Relaxed structures: Sr2SiO4

In Sr2SiO4, every Sr atom was replaced by Ca or Ba. Each began in the structure of Sr2SiO4, and the atoms and the lattice relaxed within its symmetry.

Sr2SiO4 (Fddd), relaxed in LDA (VASP):
{"group": "Fddd", "origin": 2, "cell": {"a": 6.331, "b": 10.054, "c": 12.786}, "sites": [["O", "32h", 0.0277, 0.2743, 0.9426], ["Si", "8b", 0.125, 0.125, 0.625], ["Sr", "16f", 0.125, 0.31, 0.125]]}

Sr2SiO4 (Fddd), relaxed in MS0 (VASP):
{"group": "Fddd", "origin": 2, "cell": {"a": 6.429, "b": 10.253, "c": 12.992}, "sites": [["O", "32h", 0.0258, 0.2766, 0.9419], ["Si", "8b", 0.125, 0.125, 0.625], ["Sr", "16f", 0.125, 0.3108, 0.125]]}

Sr2SiO4 (Fddd), relaxed in r2SCAN+D4 (our DFT code):
{"group": "Fddd", "origin": 2, "cell": {"a": 6.388, "b": 10.154, "c": 12.932}, "sites": [["O", "32h", 0.0261, 0.276, 0.9423], ["Si", "8b", 0.125, 0.125, 0.625], ["Sr", "16f", 0.125, 0.31, 0.125]]}

Sr2SiO4 (Fddd), relaxed in PBE0+SOC (our DFT code):
{"group": "Fddd", "origin": 2, "cell": {"a": 6.407, "b": 10.214, "c": 12.931}, "sites": [["O", "32h", 0.0257, 0.2765, 0.9421], ["Si", "8b", 0.125, 0.125, 0.625], ["Sr", "16f", 0.125, 0.3114, 0.125]]}

Ca2SiO4 (Fddd), relaxed in PBEsol (our DFT code):
{"group": "Fddd", "origin": 2, "cell": {"a": 6.127, "b": 9.784, "c": 12.122}, "sites": [["Ca", "16f", 0.125, 0.3131, 0.125], ["O", "32h", 0.032, 0.2697, 0.9453], ["Si", "8b", 0.125, 0.125, 0.625]]}

Ca2SiO4 (Fddd), relaxed in LDA (VASP):
{"group": "Fddd", "origin": 2, "cell": {"a": 6.059, "b": 9.669, "c": 11.986}, "sites": [["Ca", "16f", 0.125, 0.3123, 0.125], ["O", "32h", 0.033, 0.2685, 0.9455], ["Si", "8b", 0.125, 0.125, 0.625]]}

Ca2SiO4 (Fddd), relaxed in MS0 (VASP):
{"group": "Fddd", "origin": 2, "cell": {"a": 6.165, "b": 9.88, "c": 12.26}, "sites": [["Ca", "16f", 0.125, 0.3124, 0.125], ["O", "32h", 0.0311, 0.2716, 0.9445], ["Si", "8b", 0.125, 0.125, 0.625]]}

Ca2SiO4 (Fddd), relaxed in r2SCAN+D4 (our DFT code):
{"group": "Fddd", "origin": 2, "cell": {"a": 6.122, "b": 9.776, "c": 12.155}, "sites": [["Ca", "16f", 0.125, 0.3123, 0.125], ["O", "32h", 0.0313, 0.2706, 0.945], ["Si", "8b", 0.125, 0.125, 0.625]]}

Ca2SiO4 (Fddd), relaxed in HSE06 (our DFT code):
{"group": "Fddd", "origin": 2, "cell": {"a": 6.151, "b": 9.842, "c": 12.179}, "sites": [["Ca", "16f", 0.125, 0.3134, 0.125], ["O", "32h", 0.0308, 0.2713, 0.9449], ["Si", "8b", 0.125, 0.125, 0.625]]}

Ca2SiO4 (Fddd), relaxed in PBE0+SOC (our DFT code):
{"group": "Fddd", "origin": 2, "cell": {"a": 6.148, "b": 9.838, "c": 12.177}, "sites": [["Ca", "16f", 0.125, 0.3133, 0.125], ["O", "32h", 0.0308, 0.2713, 0.9449], ["Si", "8b", 0.125, 0.125, 0.625]]}

Ba2SiO4 (Fddd), relaxed in MS0 (VASP):
{"group": "Fddd", "origin": 2, "cell": {"a": 6.727, "b": 10.621, "c": 13.731}, "sites": [["Ba", "16f", 0.125, 0.309, 0.125], ["O", "32h", 0.0191, 0.2811, 0.9397], ["Si", "8b", 0.125, 0.125, 0.625]]}

Ba2SiO4 (Fddd), relaxed in HSE06 (our DFT code):
{"group": "Fddd", "origin": 2, "cell": {"a": 6.724, "b": 10.616, "c": 13.712}, "sites": [["Ba", "16f", 0.125, 0.3099, 0.125], ["O", "32h", 0.0189, 0.2812, 0.9397], ["Si", "8b", 0.125, 0.125, 0.625]]}

Ba2SiO4 (Fddd), relaxed in PBE0+SOC (our DFT code):
{"group": "Fddd", "origin": 2, "cell": {"a": 6.72, "b": 10.615, "c": 13.71}, "sites": [["Ba", "16f", 0.125, 0.3097, 0.125], ["O", "32h", 0.0189, 0.2812, 0.9397], ["Si", "8b", 0.125, 0.125, 0.625]]}

Ba2SiO4 (Fddd), relaxed in LDA (SIESTA):
{"group": "Fddd", "origin": 2, "cell": {"a": 6.609, "b": 10.371, "c": 13.569}, "sites": [["Ba", "16f", 0.125, 0.3063, 0.125], ["O", "32h", 0.0217, 0.2788, 0.9406], ["Si", "8b", 0.125, 0.125, 0.625]]}

Ba2SiO4 (Fddd), held on the lattice of Sr2SiO4, relaxed in MS0 (VASP):
{"group": "Fddd", "origin": 2, "cell": {"a": 6.429, "b": 10.253, "c": 12.993}, "sites": [["Ba", "16f", 0.125, 0.3048, 0.125], ["O", "32h", 0.0212, 0.2782, 0.9419], ["Si", "8b", 0.125, 0.125, 0.625]]}

Ba2SiO4 (Fddd), held on the lattice of Sr2SiO4, relaxed in HSE06 (our DFT code):
{"group": "Fddd", "origin": 2, "cell": {"a": 6.41, "b": 10.218, "c": 12.933}, "sites": [["Ba", "16f", 0.125, 0.3051, 0.125], ["O", "32h", 0.0212, 0.278, 0.942], ["Si", "8b", 0.125, 0.125, 0.625]]}

Ba2SiO4 (Fddd), held on the lattice of Sr2SiO4, relaxed in PBE0+SOC (our DFT code):
{"group": "Fddd", "origin": 2, "cell": {"a": 6.408, "b": 10.214, "c": 12.931}, "sites": [["Ba", "16f", 0.125, 0.3049, 0.125], ["O", "32h", 0.0212, 0.278, 0.942], ["Si", "8b", 0.125, 0.125, 0.625]]}

Ba2SiO4 (Fddd), held on the lattice of Sr2SiO4, relaxed in LDA (SIESTA):
{"group": "Fddd", "origin": 2, "cell": {"a": 6.31, "b": 10.01, "c": 12.785}, "sites": [["Ba", "16f", 0.125, 0.3027, 0.125], ["O", "32h", 0.0223, 0.2755, 0.9427], ["Si", "8b", 0.125, 0.125, 0.625]]}
